CrPdAu6 (C2/m)

CrPdAu6 was derived from MnPdAu6 (C2/m) by replacing Mn by Cr.

How was it computed?
Structure relaxed by r2SCAN in the program VASP. Relaxed separately: PBEsol (VASP) and the machine-learned potential SevenNet-l3i5.

Computing times, on virtual CPUs of a shared AMD EPYC server
Method | k-points | One run
r2SCAN (VASP) | 11×11×6 | not given
r2SCAN (GPAW) | 11×11×6 | 31 min on 8 CPUs
PBEsol (VASP) | 11×11×6 | not given
OFR2 (VASP) | 11×11×6 | not given
SevenNet-l3i5 | n/a | under 1 s on 1 CPU
PBEsol+DMFT (w2dynamics) | 10×10×10 | not given
One run is the wall time to compute the 8-atom cell from scratch, at fixed geometry with those k-points, plus any analysis of its bands, orbitals and charges, which differs between methods. DMFT's k-points and times are for primitive cells, which can have fewer atoms, and one run covers its bands and all the iterations of its loop.

r2SCAN tends to overstate a metal's moments. The density of states is a broadened average over interpolated bands, and can be 20% or more from the value at the Fermi level itself. The spins were started parallel, and another order may lie lower.

Where are the atoms?
Monoclinic, C2/m (No. 12), with a = 9.058 Å, b = 4.103 Å, c = 8.188 Å, β = 117.0°
Cr 2a (0, 0, 0)
Pd 2c (0, 0, 1/2)
Au 4i (0.249, 0, 0.374), 4i (0.750, 0, 0.125), 4i (0.500, 0, 0.249)

What is known of its stability?
At 0 K, SevenNet-l3i5 finds no imaginary vibration in a supercell of 64 atoms.

What does the calculation predict?
Property | Method and value
Formation energy (eV/atom) | r2SCAN gives −0.090, PBEsol gives −0.003, SevenNet-l3i5 gives −0.040
Spin moment per atom (μB) | r2SCAN gives 0.54, PBEsol gives 0.51
Volume per atom (Å³) | r2SCAN gives 16.95, PBEsol gives 16.33, SevenNet-l3i5 gives 17.32
Bulk modulus (GPa) | SevenNet-l3i5 gives 139
Density of states at E_F (states/eV per atom) | r2SCAN gives 0.35, PBEsol gives 0.45

It has no band gap in r2SCAN. Dynamical mean-field theory (PBEsol+DMFT in w2dynamics; U = 4.5 eV and J = 0.7 eV on Cr d; U = 5.1 eV and J = 0.7 eV on Pd d) describes the paramagnet at 600 K. Such results depend on U and J. The paramagnet is a metal whose carriers scatter off the localised d electrons of Cr, so no mass enhancement is given. It has unscreened d moments of up to 4.5 μB.